Relaxed structures: In2AlNAs2

In In2AlNAs2, every In atom was replaced by Ga or Sb. Each began in the structure of In2AlNAs2, and the atoms and the lattice relaxed within its symmetry.

In2AlNAs2 (P3m1), relaxed in SG4 (VASP):
{"group": "P3m1", "cell": {"a": 3.917, "c": 9.822}, "sites": [["Al", "1b", "1/3", "2/3", 0.5853], ["As", "1b", "1/3", "2/3", 0.3369], ["As", "1c", "2/3", "1/3", 0.6723], ["In", "1a", 0, 0, 0.2162], ["In", "1c", "2/3", "1/3", 0.942], ["N", "1a", 0, 0, 0.9973]]}

In2AlNAs2 (P3m1), relaxed in LDA (VASP):
{"group": "P3m1", "cell": {"a": 3.896, "c": 9.748}, "sites": [["Al", "1b", "1/3", "2/3", 0.5855], ["As", "1b", "1/3", "2/3", 0.3362], ["As", "1c", "2/3", "1/3", 0.6724], ["In", "1a", 0, 0, 0.2166], ["In", "1c", "2/3", "1/3", 0.9417], ["N", "1a", 0, 0, 0.9977]]}

In2AlNAs2 (P3m1), relaxed in r2SCAN+SOC (our DFT code):
{"group": "P3m1", "cell": {"a": 3.944, "c": 9.801}, "sites": [["Al", "1b", "1/3", "2/3", 0.5852], ["As", "1b", "1/3", "2/3", 0.3362], ["As", "1c", "2/3", "1/3", 0.6705], ["In", "1a", 0, 0, 0.2187], ["In", "1c", "2/3", "1/3", 0.941], ["N", "1a", 0, 0, 0.9984]]}

In2AlNAs2 (P3m1), relaxed in HSE06 (our DFT code):
{"group": "P3m1", "cell": {"a": 3.941, "c": 9.79}, "sites": [["Al", "1b", "1/3", "2/3", 0.5847], ["As", "1b", "1/3", "2/3", 0.3356], ["As", "1c", "2/3", "1/3", 0.6708], ["In", "1a", 0, 0, 0.219], ["In", "1c", "2/3", "1/3", 0.941], ["N", "1a", 0, 0, 0.9989]]}

Ga2AlNAs2 (P3m1), relaxed in r2SCAN (our DFT code):
{"group": "P3m1", "cell": {"a": 3.756, "c": 9.261}, "sites": [["Al", "1b", "1/3", "2/3", 0.5825], ["As", "1b", "1/3", "2/3", 0.3193], ["As", "1c", "2/3", "1/3", 0.6844], ["Ga", "1a", 0, 0, 0.2131], ["Ga", "1c", "2/3", "1/3", 0.9473], ["N", "1a", 0, 0, 0.0035]]}

Ga2AlNAs2 (P3m1), relaxed in PBEsol (our DFT code):
{"group": "P3m1", "cell": {"a": 3.741, "c": 9.301}, "sites": [["Al", "1b", "1/3", "2/3", 0.582], ["As", "1b", "1/3", "2/3", 0.3197], ["As", "1c", "2/3", "1/3", 0.686], ["Ga", "1a", 0, 0, 0.211], ["Ga", "1c", "2/3", "1/3", 0.9486], ["N", "1a", 0, 0, 0.0027]]}

Ga2AlNAs2 (P3m1), relaxed in SG4 (VASP):
{"group": "P3m1", "cell": {"a": 3.731, "c": 9.305}, "sites": [["Al", "1b", "1/3", "2/3", 0.5815], ["As", "1b", "1/3", "2/3", 0.3198], ["As", "1c", "2/3", "1/3", 0.6868], ["Ga", "1a", 0, 0, 0.2101], ["Ga", "1c", "2/3", "1/3", 0.9494], ["N", "1a", 0, 0, 0.0023]]}

Ga2AlNAs2 (P3m1), relaxed in LDA (VASP):
{"group": "P3m1", "cell": {"a": 3.711, "c": 9.24}, "sites": [["Al", "1b", "1/3", "2/3", 0.5818], ["As", "1b", "1/3", "2/3", 0.3193], ["As", "1c", "2/3", "1/3", 0.6868], ["Ga", "1a", 0, 0, 0.2108], ["Ga", "1c", "2/3", "1/3", 0.9487], ["N", "1a", 0, 0, 0.0027]]}

Ga2AlNAs2 (P3m1), relaxed in r2SCAN+SOC (our DFT code):
{"group": "P3m1", "cell": {"a": 3.756, "c": 9.266}, "sites": [["Al", "1b", "1/3", "2/3", 0.5825], ["As", "1b", "1/3", "2/3", 0.3194], ["As", "1c", "2/3", "1/3", 0.6845], ["Ga", "1a", 0, 0, 0.2129], ["Ga", "1c", "2/3", "1/3", 0.9474], ["N", "1a", 0, 0, 0.0034]]}

Ga2AlNAs2 (P3m1), relaxed in HSE06 (our DFT code):
{"group": "P3m1", "cell": {"a": 3.756, "c": 9.267}, "sites": [["Al", "1b", "1/3", "2/3", 0.582], ["As", "1b", "1/3", "2/3", 0.3193], ["As", "1c", "2/3", "1/3", 0.6845], ["Ga", "1a", 0, 0, 0.2134], ["Ga", "1c", "2/3", "1/3", 0.9473], ["N", "1a", 0, 0, 0.0036]]}

Sb2AlNAs2 (P3m1), unstable to distortion according to a learned potential, relaxed in PBEsol (our DFT code):
{"group": "P3m1", "cell": {"a": 3.854, "c": 10.516}, "sites": [["Al", "1b", "1/3", "2/3", 0.6067], ["As", "1b", "1/3", "2/3", 0.3682], ["As", "1c", "2/3", "1/3", 0.6856], ["N", "1a", 0, 0, 0.9192], ["Sb", "1a", 0, 0, 0.2244], ["Sb", "1c", "2/3", "1/3", 0.9459]]}

Sb2AlNAs2 (P3m1), unstable to distortion according to a learned potential, relaxed in SG4 (VASP):
{"group": "P3m1", "cell": {"a": 3.835, "c": 10.452}, "sites": [["Al", "1b", "1/3", "2/3", 0.6067], ["As", "1b", "1/3", "2/3", 0.3678], ["As", "1c", "2/3", "1/3", 0.688], ["N", "1a", 0, 0, 0.9171], ["Sb", "1a", 0, 0, 0.2215], ["Sb", "1c", "2/3", "1/3", 0.9489]]}

Sb2AlNAs2 (P3m1), unstable to distortion according to a learned potential, relaxed in LDA (VASP):
{"group": "P3m1", "cell": {"a": 3.836, "c": 10.422}, "sites": [["Al", "1b", "1/3", "2/3", 0.6069], ["As", "1b", "1/3", "2/3", 0.3681], ["As", "1c", "2/3", "1/3", 0.6861], ["N", "1a", 0, 0, 0.9193], ["Sb", "1a", 0, 0, 0.2226], ["Sb", "1c", "2/3", "1/3", 0.9469]]}

Sb2AlNAs2 (P3m1), unstable to distortion according to a learned potential, relaxed in r2SCAN+SOC (our DFT code):
{"group": "P3m1", "cell": {"a": 3.867, "c": 11.215}, "sites": [["Al", "1b", "1/3", "2/3", 0.6024], ["As", "1b", "1/3", "2/3", 0.3762], ["As", "1c", "2/3", "1/3", 0.6758], ["N", "1a", 0, 0, 0.9291], ["Sb", "1a", 0, 0, 0.2425], ["Sb", "1c", "2/3", "1/3", 0.9241]]}

Sb2AlNAs2 (P3m1), unstable to distortion according to a learned potential, relaxed in HSE06 (our DFT code):
{"group": "P3m1", "cell": {"a": 3.856, "c": 11.314}, "sites": [["Al", "1b", "1/3", "2/3", 0.6024], ["As", "1b", "1/3", "2/3", 0.3769], ["As", "1c", "2/3", "1/3", 0.676], ["N", "1a", 0, 0, 0.9283], ["Sb", "1a", 0, 0, 0.2459], ["Sb", "1c", "2/3", "1/3", 0.9204]]}

Ga2AlNAs2 (P3m1), held on the lattice of In2AlNAs2, relaxed in r2SCAN (our DFT code):
{"group": "P3m1", "cell": {"a": 3.945, "c": 9.798}, "sites": [["Al", "1b", "1/3", "2/3", 0.5827], ["As", "1b", "1/3", "2/3", 0.3173], ["As", "1c", "2/3", "1/3", 0.6805], ["Ga", "1a", 0, 0, 0.2124], ["Ga", "1c", "2/3", "1/3", 0.9472], ["N", "1a", 0, 0, 0.0099]]}

Ga2AlNAs2 (P3m1), held on the lattice of In2AlNAs2, relaxed in PBEsol (our DFT code):
{"group": "P3m1", "cell": {"a": 3.926, "c": 9.816}, "sites": [["Al", "1b", "1/3", "2/3", 0.5824], ["As", "1b", "1/3", "2/3", 0.3176], ["As", "1c", "2/3", "1/3", 0.6817], ["Ga", "1a", 0, 0, 0.2108], ["Ga", "1c", "2/3", "1/3", 0.9484], ["N", "1a", 0, 0, 0.0091]]}

Ga2AlNAs2 (P3m1), held on the lattice of In2AlNAs2, relaxed in SG4 (VASP):
{"group": "P3m1", "cell": {"a": 3.918, "c": 9.822}, "sites": [["Al", "1b", "1/3", "2/3", 0.582], ["As", "1b", "1/3", "2/3", 0.3177], ["As", "1c", "2/3", "1/3", 0.6822], ["Ga", "1a", 0, 0, 0.2102], ["Ga", "1c", "2/3", "1/3", 0.9491], ["N", "1a", 0, 0, 0.0089]]}

Ga2AlNAs2 (P3m1), held on the lattice of In2AlNAs2, relaxed in LDA (VASP):
{"group": "P3m1", "cell": {"a": 3.896, "c": 9.747}, "sites": [["Al", "1b", "1/3", "2/3", 0.5825], ["As", "1b", "1/3", "2/3", 0.317], ["As", "1c", "2/3", "1/3", 0.6826], ["Ga", "1a", 0, 0, 0.2106], ["Ga", "1c", "2/3", "1/3", 0.9483], ["N", "1a", 0, 0, 0.009]]}

Ga2AlNAs2 (P3m1), held on the lattice of In2AlNAs2, relaxed in r2SCAN+SOC (our DFT code):
{"group": "P3m1", "cell": {"a": 3.944, "c": 9.802}, "sites": [["Al", "1b", "1/3", "2/3", 0.5827], ["As", "1b", "1/3", "2/3", 0.3173], ["As", "1c", "2/3", "1/3", 0.6806], ["Ga", "1a", 0, 0, 0.2124], ["Ga", "1c", "2/3", "1/3", 0.9472], ["N", "1a", 0, 0, 0.0099]]}

Ga2AlNAs2 (P3m1), held on the lattice of In2AlNAs2, relaxed in HSE06 (our DFT code):
{"group": "P3m1", "cell": {"a": 3.941, "c": 9.79}, "sites": [["Al", "1b", "1/3", "2/3", 0.5824], ["As", "1b", "1/3", "2/3", 0.3174], ["As", "1c", "2/3", "1/3", 0.6809], ["Ga", "1a", 0, 0, 0.2125], ["Ga", "1c", "2/3", "1/3", 0.9472], ["N", "1a", 0, 0, 0.0096]]}
